Y6IrSe12 (R-3)

Y6IrSe12 was built from Y6IrO12 (R-3) by replacing O by Se.

Method
The geometry is from r2SCAN (VASP, 520 eV cutoff) under symmetry constraints. Values from PBEsol (VASP) and the machine-learned potential MACE-MPA-0 follow a separate relaxation.

Computing times, on virtual CPUs of a shared Intel Xeon server
Method | k-points | One run
r2SCAN (VASP) | 5×5×5 | 5.5 min on 16 CPUs
PBEsol (VASP) | 5×5×5 | 3.4 min on 16 CPUs
MACE-MPA-0 | n/a | under 1 s on 1 CPU
One run is the wall time to compute the 19-atom cell from scratch, at fixed geometry with those k-points, plus any analysis of its bands, orbitals and charges, which differs between methods.

A machine-learned potential finds that this structure, once disturbed, distorts and gains at least 35 meV per atom. The density of states is a broadened average over interpolated bands, and can be 20% or more from the value at the Fermi level itself.

Structure
The crystal is trigonal, R-3 (No. 148, hexagonal axes), with a = 12.218 Å, c = 11.553 Å. Its sites are Se 18f (0.1781, 0.2139, 0.3962), 18f (0.1977, 0.0605, 0.1134); Y 18f (0.1100, 0.3896, 0.0207); Ir 3a (0, 0, 0).

Properties
Property | r2SCAN | PBEsol | MACE-MPA-0
Formation energy (eV/atom) | −1.621 | −1.400 | −1.427
Volume per atom (Å³) | 26.20 | 25.16 | 26.47
Density of states within 0.4 eV of E_F (states/eV per atom) | 0.79 | 0.75 | n/a

It has no band gap in r2SCAN.

Stability
At 0 K, MACE-MPA-0 finds almost no stiffness against one strain.